NbAsSe5 (P21/m)

The starting structure is a calculated one from the Open Quantum Materials Database.

How was it computed?
The geometry is from r2SCAN+D3(BJ) (our DFT code, 500 eV cutoff) under symmetry constraints. Single-point runs followed with the hybrid HSE06+D3(BJ) (our DFT code). Values from rVV10 (our DFT code) follow a separate relaxation.

Computing times, on virtual CPUs of a shared AMD EPYC server
Method | k-points | One run
r2SCAN+D3(BJ) (our DFT code) | 4×9×3 | 68 s on 2 CPUs
r2SCAN+D3(BJ) (GPAW) | 4×9×3 | not given
rVV10 (our DFT code) | 4×9×3 | 1.7 min on 1 CPU
r2SCAN (our DFT code) | 4×9×3 | 74 s on 1 CPU
v2-sregTM (VASP) | 4×9×3 | not given
HSE06+D3(BJ) (our DFT code) | 4×9×3 | 2.3 min on 8 CPUs
One run is the wall time to compute the 14-atom cell from scratch, at fixed geometry with those k-points, plus any analysis of its bands, orbitals and charges, which differs between methods.

HSE06+D3(BJ) tends to make a metal's bands too wide and its moments too large, so a GGA is often nearer to measurement. The density of states is a broadened average over interpolated bands, and can be 20% or more from the value at the Fermi level itself.

Where are the atoms?
The crystal is monoclinic (P21/m). Its primitive cell in POSCAR format:
NbAsSe5
1.0
9.2729 0 0.0107
0 3.584 0
-4.3877 0 9.587
As Se Nb
2 10 2
Direct
0.3269 0.75 0.9032
0.6731 0.25 0.0968
0.1133 0.75 0.628
0.8867 0.25 0.372
0.4968 0.75 0.1585
0.5032 0.25 0.8415
0.6778 0.75 0.5108
0.3222 0.25 0.4892
0.7878 0.75 0.7547
0.2122 0.25 0.2453
0.8749 0.75 0.0873
0.1251 0.25 0.9127
0.0895 0.75 0.3615
0.9105 0.25 0.6385

What does the calculation predict?
Property | Method and value
Formation energy (eV/atom) | r2SCAN+D3(BJ) gives −0.476, rVV10 gives −0.379
Volume per atom (Å³) | r2SCAN+D3(BJ) gives 22.77, rVV10 gives 23.77
Bulk modulus (GPa) | rVV10 gives 36
Density of states within 0.4 eV of E_F (states/eV per atom) | r2SCAN+D3(BJ) gives 0.28, HSE06+D3(BJ) gives 0.23, rVV10 gives 0.32
Shear modulus (GPa) | rVV10 gives 20
Highest phonon at Γ (cm⁻¹) | rVV10 gives 282

It has no band gap in r2SCAN+D3(BJ), and the states at the Fermi level are mainly Se p and Nb d. It has none in HSE06+D3(BJ) either.

What is known of its stability?
At 0 K, rVV10 finds no imaginary vibration at the zone centre.